Relaxed structures: Ir2CuZn5

In Ir2CuZn5, one Ir atom in 8 was replaced by Ru, Rh or Pd. All runs used one cell of 32 atoms, in which the atoms and the lattice relaxed.

Ru substituting for Ir in Ir2CuZn5 (I4/mmm), 1 in 8, relaxed in r2SCAN:
{"group": "Fmmm", "cell": {"a": 10.702, "b": 10.718, "c": 14.799}, "sites": [["Cu", "8d", 0.25, 0, 0.25], ["Cu", "8h", 0, 0.2495, 0], ["Ir", "4a", 0, 0, 0], ["Ir", "8e", 0.25, 0.25, 0], ["Ir", "8f", 0.25, 0.25, 0.25], ["Ir", "8i", 0, 0, 0.2521], ["Ru", "4b", 0, 0, 0.5], ["Zn", "8c", 0, 0.25, 0.25], ["Zn", "8g", 0.2498, 0, 0], ["Zn", "32p", 0.1246, 0.1247, 0.1254], ["Zn", "32p", 0.1252, 0.1253, 0.3756]]}

Ru substituting for Ir in Ir2CuZn5 (I4/mmm), 1 in 8, relaxed in PBEsol:
{"group": "Fmmm", "cell": {"a": 10.652, "b": 10.668, "c": 14.76}, "sites": [["Cu", "8d", 0.25, 0, 0.25], ["Cu", "8h", 0, 0.2496, 0], ["Ir", "4a", 0, 0, 0], ["Ir", "8e", 0.25, 0.25, 0], ["Ir", "8f", 0.25, 0.25, 0.25], ["Ir", "8i", 0, 0, 0.2518], ["Ru", "4b", 0, 0, 0.5], ["Zn", "8c", 0, 0.25, 0.25], ["Zn", "8g", 0.25, 0, 0], ["Zn", "32p", 0.1246, 0.1247, 0.1253], ["Zn", "32p", 0.1251, 0.1252, 0.3756]]}

Ru substituting for Ir in Ir2CuZn5 (I4/mmm), 1 in 8, relaxed in HSE06:
{"group": "Fmmm", "cell": {"a": 10.782, "b": 10.8, "c": 14.855}, "sites": [["Cu", "8d", 0.25, 0, 0.25], ["Cu", "8h", 0, 0.2494, 0], ["Ir", "4a", 0, 0, 0], ["Ir", "8e", 0.25, 0.25, 0], ["Ir", "8f", 0.25, 0.25, 0.25], ["Ir", "8i", 0, 0, 0.2519], ["Ru", "4b", 0, 0, 0.5], ["Zn", "8c", 0, 0.25, 0.25], ["Zn", "8g", 0.2499, 0, 0], ["Zn", "32p", 0.1246, 0.1248, 0.1253], ["Zn", "32p", 0.1251, 0.1252, 0.3757]]}

Rh substituting for Ir in Ir2CuZn5 (I4/mmm), 1 in 8, relaxed in r2SCAN:
{"group": "Fmmm", "cell": {"a": 10.694, "b": 10.697, "c": 14.854}, "sites": [["Cu", "8c", 0, 0.25, 0.25], ["Cu", "8g", 0.2495, 0, 0], ["Ir", "4a", 0, 0, 0], ["Ir", "8e", 0.25, 0.25, 0], ["Ir", "8f", 0.25, 0.25, 0.25], ["Ir", "8i", 0, 0, 0.2516], ["Rh", "4b", 0, 0, 0.5], ["Zn", "8d", 0.25, 0, 0.25], ["Zn", "8h", 0, 0.2497, 0], ["Zn", "32p", 0.1248, 0.1248, 0.1252], ["Zn", "32p", 0.1252, 0.1253, 0.3753]]}

Rh substituting for Ir in Ir2CuZn5 (I4/mmm), 1 in 8, relaxed in PBEsol:
{"group": "Fmmm", "cell": {"a": 10.644, "b": 10.646, "c": 14.815}, "sites": [["Cu", "8c", 0, 0.25, 0.25], ["Cu", "8g", 0.2495, 0, 0], ["Ir", "4a", 0, 0, 0], ["Ir", "8e", 0.25, 0.25, 0], ["Ir", "8f", 0.25, 0.25, 0.25], ["Ir", "8i", 0, 0, 0.2513], ["Rh", "4b", 0, 0, 0.5], ["Zn", "8d", 0.25, 0, 0.25], ["Zn", "8h", 0, 0.2499, 0], ["Zn", "32p", 0.1248, 0.1249, 0.1251], ["Zn", "32p", 0.1251, 0.1252, 0.3753]]}

Rh substituting for Ir in Ir2CuZn5 (I4/mmm), 1 in 8, relaxed in HSE06:
{"group": "Fmmm", "cell": {"a": 10.771, "b": 10.779, "c": 14.927}, "sites": [["Cu", "8c", 0, 0.25, 0.25], ["Cu", "8g", 0.2494, 0, 0], ["Ir", "4a", 0, 0, 0], ["Ir", "8e", 0.25, 0.25, 0], ["Ir", "8f", 0.25, 0.25, 0.25], ["Ir", "8i", 0, 0, 0.2517], ["Rh", "4b", 0, 0, 0.5], ["Zn", "8d", 0.25, 0, 0.25], ["Zn", "8h", 0, 0.2494, 0], ["Zn", "32p", 0.1248, 0.1248, 0.1251], ["Zn", "32p", 0.1252, 0.1254, 0.3752]]}

Pd substituting for Ir in Ir2CuZn5 (I4/mmm), 1 in 8, relaxed in r2SCAN:
{"group": "Fmmm", "cell": {"a": 10.691, "b": 10.725, "c": 14.889}, "sites": [["Cu", "8c", 0, 0.25, 0.25], ["Cu", "8g", 0.2488, 0, 0], ["Ir", "4a", 0, 0, 0], ["Ir", "8e", 0.25, 0.25, 0], ["Ir", "8f", 0.25, 0.25, 0.25], ["Ir", "8i", 0, 0, 0.2526], ["Pd", "4b", 0, 0, 0.5], ["Zn", "8d", 0.25, 0, 0.25], ["Zn", "8h", 0, 0.2478, 0], ["Zn", "32p", 0.1246, 0.1244, 0.1252], ["Zn", "32p", 0.1261, 0.1266, 0.3744]]}

Pd substituting for Ir in Ir2CuZn5 (I4/mmm), 1 in 8, relaxed in PBEsol:
{"group": "Fmmm", "cell": {"a": 10.638, "b": 10.668, "c": 14.86}, "sites": [["Cu", "8c", 0, 0.25, 0.25], ["Cu", "8g", 0.2489, 0, 0], ["Ir", "4a", 0, 0, 0], ["Ir", "8e", 0.25, 0.25, 0], ["Ir", "8f", 0.25, 0.25, 0.25], ["Ir", "8i", 0, 0, 0.2521], ["Pd", "4b", 0, 0, 0.5], ["Zn", "8d", 0.25, 0, 0.25], ["Zn", "8h", 0, 0.2482, 0], ["Zn", "32p", 0.1247, 0.1245, 0.1252], ["Zn", "32p", 0.1259, 0.1263, 0.3745]]}

Pd substituting for Ir in Ir2CuZn5 (I4/mmm), 1 in 8, relaxed in HSE06:
{"group": "Fmmm", "cell": {"a": 10.773, "b": 10.816, "c": 14.964}, "sites": [["Cu", "8c", 0, 0.25, 0.25], ["Cu", "8g", 0.2486, 0, 0], ["Ir", "4a", 0, 0, 0], ["Ir", "8e", 0.25, 0.25, 0], ["Ir", "8f", 0.25, 0.25, 0.25], ["Ir", "8i", 0, 0, 0.253], ["Pd", "4b", 0, 0, 0.5], ["Zn", "8d", 0.25, 0, 0.25], ["Zn", "8h", 0, 0.247, 0], ["Zn", "32p", 0.1246, 0.1244, 0.1251], ["Zn", "32p", 0.1264, 0.1271, 0.374]]}
